Relaxed structures: HfV4C3

In HfV4C3 at 5 GPa, every Hf atom was replaced by Zr or Nb. Each began in the structure of HfV4C3, and the atoms and the lattice relaxed at 5 GPa within its symmetry.

HfV4C3 (P63/mmc), at 5 GPa, relaxed in LDA (SIESTA):
{"group": "P6_3/mmc", "cell": {"a": 2.881, "c": 23.435}, "sites": [["C", "2a", 0, 0, 0], ["C", "4f", "1/3", "2/3", 0.6026], ["Hf", "2c", "1/3", "2/3", 0.25], ["V", "4e", 0, 0, 0.1476], ["V", "4f", "1/3", "2/3", 0.0514]]}

ZrV4C3 (P63/mmc), at 5 GPa, relaxed in r2SCAN (VASP):
{"group": "P6_3/mmc", "cell": {"a": 2.919, "c": 23.936}, "sites": [["C", "2a", 0, 0, 0], ["C", "4f", "1/3", "2/3", 0.6017], ["V", "4e", 0, 0, 0.1457], ["V", "4f", "1/3", "2/3", 0.0506], ["Zr", "2c", "1/3", "2/3", 0.25]]}

ZrV4C3 (P63/mmc), at 5 GPa, relaxed in PBEsol (VASP):
{"group": "P6_3/mmc", "cell": {"a": 2.893, "c": 23.81}, "sites": [["C", "2a", 0, 0, 0], ["C", "4f", "1/3", "2/3", 0.6015], ["V", "4e", 0, 0, 0.1457], ["V", "4f", "1/3", "2/3", 0.0508], ["Zr", "2c", "1/3", "2/3", 0.25]]}

ZrV4C3 (P63/mmc), at 5 GPa, relaxed in LDA (SIESTA):
{"group": "P6_3/mmc", "cell": {"a": 2.881, "c": 23.671}, "sites": [["C", "2a", 0, 0, 0], ["C", "4f", "1/3", "2/3", 0.6017], ["V", "4e", 0, 0, 0.146], ["V", "4f", "1/3", "2/3", 0.0508], ["Zr", "2c", "1/3", "2/3", 0.25]]}

NbV4C3 (P63/mmc), at 5 GPa, relaxed in r2SCAN (VASP):
{"group": "P6_3/mmc", "cell": {"a": 2.884, "c": 23.661}, "sites": [["C", "2a", 0, 0, 0], ["C", "4f", "1/3", "2/3", 0.6036], ["Nb", "2c", "1/3", "2/3", 0.25], ["V", "4e", 0, 0, 0.1488], ["V", "4f", "1/3", "2/3", 0.0517]]}

NbV4C3 (P63/mmc), at 5 GPa, relaxed in PBEsol (VASP):
{"group": "P6_3/mmc", "cell": {"a": 2.862, "c": 23.5}, "sites": [["C", "2a", 0, 0, 0], ["C", "4f", "1/3", "2/3", 0.6035], ["Nb", "2c", "1/3", "2/3", 0.25], ["V", "4e", 0, 0, 0.1489], ["V", "4f", "1/3", "2/3", 0.052]]}

NbV4C3 (P63/mmc), at 5 GPa, relaxed in LDA (SIESTA):
{"group": "P6_3/mmc", "cell": {"a": 2.851, "c": 23.364}, "sites": [["C", "2a", 0, 0, 0], ["C", "4f", "1/3", "2/3", 0.6037], ["Nb", "2c", "1/3", "2/3", 0.25], ["V", "4e", 0, 0, 0.1492], ["V", "4f", "1/3", "2/3", 0.052]]}
